Computed properties of Zn2ZrTiO6 (R-3)

Zn2ZrTiO6 was built from Ni2ZrTiO6 (R3; itself made from NiTiO3 by substitution) by replacing Ni by Zn, then rearranging the Ti and Zr atoms into a pattern of space group R-3.

The geometry is from PBE (VASP, 520 eV cutoff) under symmetry constraints. Single-point runs followed with LAK (VASP) and LDA (GPAW). Values from the machine-learned potential MACE-MPA-0 follow a separate relaxation.

Computing times, on virtual CPUs of a shared server
Method | k-points | One run
PBE (VASP) | 4×4×4 | not given
LDA (GPAW) | 4×4×4 | 18 min on 4 CPUs
LAK (VASP) | 4×4×4 | not given
MACE-MPA-0 | n/a | under 1 s on 1 CPU
One run is the wall time to compute the 20-atom cell from scratch, at fixed geometry with those k-points, plus any analysis of its bands, orbitals and charges, which differs between methods.

In LDA, the conduction edge lies off the points of symmetry and was only roughly located, which at times puts the electron mass 10% or more off. In PBE, the valence edge lies off the points of symmetry and was only roughly located, which at times puts the hole mass 10% or more off.

The crystal is trigonal, R-3 (No. 148, hexagonal axes), with a = 5.273 Å, c = 28.315 Å. Its sites are O 18f (0.0312, 0.3391, 0.0432), 18f (0.3711, 0.0362, 0.2106); Ti 6c (0, 0, 0.0729); Zr 6c (0, 0, 0.4273); Zn 6c (0, 0, 0.3167), 6c (0, 0, 0.1793). Zr has 6 O at 2.03 to 2.20 Å; Ti has 6 O at 1.91 to 2.11 Å; Zn has 6 O at 2.05 to 2.37 Å.

Band gap (eV): PBE gives 3.08, LAK gives 3.65, LDA gives 3.04
Formation energy (eV/atom): PBE gives −2.453, MACE-MPA-0 gives −2.573
Volume per atom (Å³): PBE gives 11.37, MACE-MPA-0 gives 11.44
Harmonic-mean electron mass (m_e): LDA gives 3.006
Harmonic-mean hole mass (m_e): PBE gives 2.06, LDA gives 1.99

In PBE the gap is nearly direct in this ordered cell; the valence edge is mainly O p; the conduction edge is mainly Ti d.

At 0 K, MACE-MPA-0 finds it unstable against strain. In PBE another ordering, of space group R3, lies 6 meV/atom lower.